Relaxed structures: MgHfNi4

One point defect at a time was put into MgHfNi4: Ni-on-Mg antisite; Ni vacancy; Hf vacancy. The perfect cell has 24 atoms. Its lattice was held, and the atoms relaxed.

A neutral Ni-on-Mg antisite in MgHfNi4 (F-43m), 24-atom cell, relaxed in r2SCAN:
{"group": "P-43m", "cell": {"a": 6.777}, "sites": [["Hf", "4e", 0.236, 0.236, 0.764], ["Mg", "3c", 0, 0.5, 0.5], ["Ni", "1a", 0, 0, 0], ["Ni", "4e", 0.3752, 0.3752, 0.3752], ["Ni", "12i", 0.1264, 0.1264, 0.3744]]}

A neutral Ni-on-Mg antisite in MgHfNi4 (F-43m), 24-atom cell, relaxed in PBEsol:
{"group": "P-43m", "cell": {"a": 6.754}, "sites": [["Hf", "4e", 0.2364, 0.2364, 0.7636], ["Mg", "3c", 0, 0.5, 0.5], ["Ni", "1a", 0, 0, 0], ["Ni", "4e", 0.3752, 0.3752, 0.3752], ["Ni", "12i", 0.1261, 0.1261, 0.3741]]}

A neutral Ni vacancy in MgHfNi4 (F-43m), 24-atom cell, relaxed in r2SCAN:
{"group": "R3m", "cell": {"a": 9.584, "c": 11.738}, "sites": [["Hf", "3a", 0, 0, 0.25], ["Hf", "9b", 0.1679, 0.3359, 0.5813], ["Mg", "3a", 0, 0, 0.0011], ["Mg", "9b", 0.167, 0.3339, 0.3331], ["Ni", "9b", 0.0819, 0.1639, 0.789], ["Ni", "9b", 0.1653, 0.0827, 0.4615], ["Ni", "9b", 0.1667, 0.3335, 0.9594], ["Ni", "18c", 0.0011, 0.2516, 0.1251]]}

A neutral Ni vacancy in MgHfNi4 (F-43m), 24-atom cell, relaxed in PBEsol:
{"group": "R3m", "cell": {"a": 9.552, "c": 11.699}, "sites": [["Hf", "3a", 0, 0, 0.2504], ["Hf", "9b", 0.1681, 0.3361, 0.5812], ["Mg", "3a", 0, 0, 0.0012], ["Mg", "9b", 0.1673, 0.3346, 0.3329], ["Ni", "9b", 0.082, 0.1641, 0.7888], ["Ni", "9b", 0.1653, 0.0827, 0.4619], ["Ni", "9b", 0.1668, 0.3335, 0.9593], ["Ni", "18c", 0.0009, 0.2514, 0.1251]]}

A neutral Hf vacancy in MgHfNi4 (F-43m), 24-atom cell, relaxed in r2SCAN:
{"group": "P-43m", "cell": {"a": 6.777}, "sites": [["Hf", "3d", 0, 0, 0.5], ["Mg", "4e", 0.2853, 0.2853, 0.7147], ["Ni", "4e", 0.1222, 0.1222, 0.1222], ["Ni", "12i", 0.1139, 0.3686, 0.3686]]}

A neutral Hf vacancy in MgHfNi4 (F-43m), 24-atom cell, relaxed in PBEsol:
{"group": "P-43m", "cell": {"a": 6.754}, "sites": [["Hf", "3d", 0, 0, 0.5], ["Mg", "4e", 0.2851, 0.2851, 0.7149], ["Ni", "4e", 0.1223, 0.1223, 0.1223], ["Ni", "12i", 0.1142, 0.3687, 0.3687]]}
